KRbCd2Co2Cl12 (C2)

This crystal was derived from RbCdIrCl6 (P312) by replacing 50% of the Rb by K in an ordered pattern, then replacing Ir by Co.

The geometry is from r2SCAN (VASP, 450 eV cutoff) under symmetry constraints. Single-point runs followed with the hybrid HSE06 (VASP). Values from PBEsol (VASP) follow a separate relaxation.

Computing times, on virtual CPUs of a shared Intel Xeon server
Method | k-points | One run
r2SCAN (VASP) | 5×5×5 | 7.6 min on 16 CPUs
PBEsol (VASP) | 5×5×5 | 2.7 min on 12 CPUs
HSE06 (VASP) | 3×3×3 | 22 min on 16 CPUs
One run is the wall time to compute the 18-atom cell from scratch, at fixed geometry with those k-points, plus any analysis of its bands, orbitals and charges, which differs between methods.

The properties listed below are for a state with no moment on Co.

data_KRbCd2Co2Cl12
_symmetry_space_group_name_H-M 'C2'
_symmetry_Int_Tables_number 5
_cell_length_a 15.356
_cell_length_b 11.13
_cell_length_c 6.431
_cell_angle_alpha 90
_cell_angle_beta 114.6
_cell_angle_gamma 90
loop_
_atom_site_label
_atom_site_fract_x
_atom_site_fract_y
_atom_site_fract_z
Cl1 0.3496 0.1976 0.186
Cl2 0.159 0.1898 0.2983
Cl3 0.3466 0.482 0.2087
Cl4 0.1561 0.4751 0.2874
Cl5 0.3488 0.3268 0.6259
Cl6 0.342 0.8289 0.1331
K1 0 0.9984 0
Rb1 0 0.5011 0.5
Cd1 0.2509 0.1668 0.7433
Co1 0.2532 0.3333 0.2457

At 0 K, the machine-learned potential PET-OMat-S finds no imaginary vibration in a supercell of 36 atoms.

Band gap (eV): r2SCAN gives 2.00, HSE06 gives 3.50, PBEsol gives 1.31
Formation energy (eV/atom): r2SCAN gives −1.309, PBEsol gives −1.110
Volume per atom (Å³): r2SCAN gives 27.76, PBEsol gives 27.16

In r2SCAN the gap is direct; the valence edge is mainly Co d and Cl p; the conduction edge is mainly Co d and Cl p.